Crystal record: TiCoP (F-43m)

This crystal was derived from TiCoSb (F-43m) by replacing Sb by P.

We optimised the atoms and lattice with plane-wave PBEsol in VASP, keeping the symmetry. We then ran the hybrid HSE06 (VASP) on the result. For comparison we relaxed it with the machine-learned potential PET-OMat-S and SCAN (GPAW).

Computing times, on virtual CPUs of a shared Intel Xeon server
Method | k-points | One run
PBEsol (VASP) | 8×8×8 | not given
SCAN (GPAW) | 8×8×8 | 62 s on 2 CPUs
HSE06 (VASP) | 5×5×5 | not given
PET-OMat-S | n/a | under 1 s on 1 CPU
One run is the wall time to compute the 3-atom cell from scratch, at fixed geometry with those k-points, plus any analysis of its bands, orbitals and charges, which differs between methods.

The properties listed below are for a state with no moment on Co. The formation energy's elemental references include orthorhombic P. A static permittivity above about 25 can be sensitive to the pseudopotential for Ti. Programs then differ by 10 to 40%, and two that agree can share an error.

Property | Method and value
Band gap (eV) | PBEsol gives 1.40, HSE06 gives 2.06, SCAN gives 1.70
Formation energy (eV/atom) | PBEsol gives −1.099, PET-OMat-S gives −1.016
Volume per atom (Å³) | PBEsol gives 13.04, PET-OMat-S gives 13.46, SCAN gives 13.21
Mean static permittivity | PBEsol gives 28.1
Bulk modulus (GPa) | PBEsol gives 201, PET-OMat-S gives 183
Harmonic-mean electron mass (m_e) | PBEsol gives 0.575, SCAN gives 2.582
Harmonic-mean hole mass (m_e) | PBEsol gives 1.38
Long-wavelength refractive index | PBEsol gives 4.26

In PBEsol the gap is indirect; the valence edge is mainly Co d; the conduction edge is mainly Ti d.

At 0 K, PBEsol finds no imaginary vibration at the zone centre.

The crystal is cubic (F-43m). Its primitive cell in extended XYZ format, in Å:
3
Lattice="0 2.6943 2.6943 2.6943 0 2.6943 2.6943 2.6943 0" pbc="T T T"
Ti 0 0 0
Co 4.042 4.042 4.042
P 2.694 2.694 2.694